Relaxed structures: BaLa2O4

A uniaxial stress strained BaLa2O4 along [100]. Positive strain is tensile. Indices refer to the conventional cell of the ordered crystal (Cmcm). The atoms and the rest of the lattice relaxed, so that the only stress is the imposed one.

BaLa2O4 (Cmcm), relaxed in r2SCAN (VASP):
{"group": "Cmcm", "cell": {"a": 3.629, "b": 12.024, "c": 11.776}, "sites": [["Ba", "4c", 0, 0.1131, 0.75], ["La", "8f", 0, 0.3673, 0.5728], ["O", "4a", 0, 0, 0], ["O", "4c", 0, 0.4582, 0.75], ["O", "8f", 0, 0.2628, 0.1052]]}

BaLa2O4 (Cmcm), -0.75% uniaxial strain along [100], relaxed in r2SCAN (VASP):
{"group": "Cmcm", "cell": {"a": 3.601, "b": 12.048, "c": 11.795}, "sites": [["Ba", "4c", 0, 0.1136, 0.75], ["La", "8f", 0, 0.3674, 0.5731], ["O", "4a", 0, 0, 0], ["O", "4c", 0, 0.4578, 0.75], ["O", "8f", 0, 0.2633, 0.1054]]}

BaLa2O4 (Cmcm), -0.75% uniaxial strain along [100], relaxed in PBEsol (VASP):
{"group": "Cmcm", "cell": {"a": 3.573, "b": 11.959, "c": 11.672}, "sites": [["Ba", "4c", 0, 0.1136, 0.75], ["La", "8f", 0, 0.3676, 0.5729], ["O", "4a", 0, 0, 0], ["O", "4c", 0, 0.4596, 0.75], ["O", "8f", 0, 0.263, 0.1053]]}

BaLa2O4 (Cmcm), +0.75% uniaxial strain along [100], relaxed in r2SCAN (VASP):
{"group": "Cmcm", "cell": {"a": 3.656, "b": 12.0, "c": 11.757}, "sites": [["Ba", "4c", 0, 0.1127, 0.75], ["La", "8f", 0, 0.3673, 0.5726], ["O", "4a", 0, 0, 0], ["O", "4c", 0, 0.4587, 0.75], ["O", "8f", 0, 0.2622, 0.1051]]}

BaLa2O4 (Cmcm), +0.75% uniaxial strain along [100], relaxed in PBEsol (VASP):
{"group": "Cmcm", "cell": {"a": 3.627, "b": 11.91, "c": 11.633}, "sites": [["Ba", "4c", 0, 0.1128, 0.75], ["La", "8f", 0, 0.3674, 0.5724], ["O", "4a", 0, 0, 0], ["O", "4c", 0, 0.4605, 0.75], ["O", "8f", 0, 0.2618, 0.105]]}

BaLa2O4 (Cmcm), +1.5% uniaxial strain along [100], relaxed in r2SCAN (VASP):
{"group": "Cmcm", "cell": {"a": 3.683, "b": 11.977, "c": 11.737}, "sites": [["Ba", "4c", 0, 0.1121, 0.75], ["La", "8f", 0, 0.3672, 0.5723], ["O", "4a", 0, 0, 0], ["O", "4c", 0, 0.459, 0.75], ["O", "8f", 0, 0.2617, 0.105]]}

BaLa2O4 (Cmcm), +1.5% uniaxial strain along [100], relaxed in PBEsol (VASP):
{"group": "Cmcm", "cell": {"a": 3.654, "b": 11.887, "c": 11.612}, "sites": [["Ba", "4c", 0, 0.1123, 0.75], ["La", "8f", 0, 0.3673, 0.5722], ["O", "4a", 0, 0, 0], ["O", "4c", 0, 0.4609, 0.75], ["O", "8f", 0, 0.2612, 0.1049]]}

BaLa2O4 (Cmcm), +1.5% uniaxial strain along [100], other dimensions held, relaxed in r2SCAN (VASP):
{"group": "Cmcm", "cell": {"a": 3.683, "b": 12.023, "c": 11.776}, "sites": [["Ba", "4c", 0, 0.1117, 0.75], ["La", "8f", 0, 0.367, 0.5723], ["O", "4a", 0, 0, 0], ["O", "4c", 0, 0.4587, 0.75], ["O", "8f", 0, 0.2616, 0.1046]]}

BaLa2O4 (Cmcm), +1.5% uniaxial strain along [100], other dimensions held, relaxed in PBEsol (VASP):
{"group": "Cmcm", "cell": {"a": 3.654, "b": 11.934, "c": 11.653}, "sites": [["Ba", "4c", 0, 0.1117, 0.75], ["La", "8f", 0, 0.3672, 0.5722], ["O", "4a", 0, 0, 0], ["O", "4c", 0, 0.4605, 0.75], ["O", "8f", 0, 0.2611, 0.1046]]}
